Crystal record: Ti2TaNi2PdGe3 (Amm2)

This crystal was built from Ti2TaPd3Ge3 (Amm2; itself made from TiPdGe by substitution) by replacing 66.7% of the Pd by Ni in an ordered pattern.

Method
We optimised the atoms and lattice with plane-wave PBEsol in VASP, keeping the symmetry. We then ran r2SCAN (VASP) on the result. For comparison we relaxed it with the machine-learned potential PET-OMat-S.

Computing times, on virtual CPUs of a shared server
Method | k-points | One run
PBEsol (VASP) | 9×6×6 | 4 min on 2 CPUs
r2SCAN (VASP) | 9×6×6 | 3.7 min on 8 CPUs
PET-OMat-S | n/a | under 1 s on 1 CPU
One run is the wall time to compute the 9-atom cell from scratch, at fixed geometry with those k-points, plus any analysis of its bands, orbitals and charges, which differs between methods.

The density of states is a broadened average over interpolated bands, and can be 20% or more from the value at the Fermi level itself. The properties listed below are for a state with no moment on Ni.

Structure
The crystal is orthorhombic (Amm2). Its primitive cell in POSCAR format:
Ti2TaNi2PdGe3
1.0
3.7083 0 0
0 5.3653 3.2121
0 -5.3653 3.2121
Ti Ge Pd Ni Ta
2 3 1 2 1
Direct
0 0.5729 0.9939
0 0.9939 0.5729
0.5 0.6683 0.3197
0 0.013 0.013
0.5 0.3197 0.6683
0.5 0.7505 0.7505
0.5 0.2576 0.0095
0.5 0.0095 0.2576
0 0.4145 0.4145

Stability
At 0 K, PET-OMat-S finds it unstable, with imaginary vibration in a supercell of 72 atoms (down to 44i cm⁻¹). Its PBEsol energy of mixing from Ti2TaPd3Ge3 and Ti2TaNi3Ge3 in the Amm2 structure is +3 meV/atom.

Properties
Formation energy (eV/atom): PBEsol gives −0.631, PET-OMat-S gives −0.550
Volume per atom (Å³): PBEsol gives 14.20, PET-OMat-S gives 14.75
Bulk modulus (GPa): PET-OMat-S gives 162
Density of states within 0.4 eV of E_F (states/eV per atom): PBEsol gives 0.63, r2SCAN gives 0.56

It has no band gap in PBEsol, and the states at the Fermi level are mainly Ti d and Ni d.